Relaxed structures: MgZnO2

In MgZnO2, one Zn atom in 9 was replaced by Cu or Ag. All runs used one cell of 36 atoms, in which the atoms and the lattice relaxed.

Cu substituting for Zn in MgZnO2 (P3m1), 1 in 9, spin-polarized, relaxed in PBE (VASP):
{"group": "R3m", "cell": {"a": 9.909, "c": 15.574}, "sites": [["Cu", "3a", 0, 0, 0.7786], ["Mg", "9b", 0.1107, 0.5553, 0.6088], ["Mg", "9b", 0.111, 0.222, 0.2767], ["Mg", "9b", 0.111, 0.222, 0.6107], ["O", "3a", 0, 0, 0.2407], ["O", "3a", 0, 0, 0.5751], ["O", "3a", 0, 0, 0.907], ["O", "9b", 0.1089, 0.5545, 0.4061], ["O", "9b", 0.1109, 0.2218, 0.4052], ["O", "9b", 0.1111, 0.5555, 0.7377], ["O", "18c", 0.0007, 0.3337, 0.2412], ["Zn", "3a", 0, 0, 0.1116], ["Zn", "3a", 0, 0, 0.4461], ["Zn", "18c", 0.0005, 0.3336, 0.1123]]}
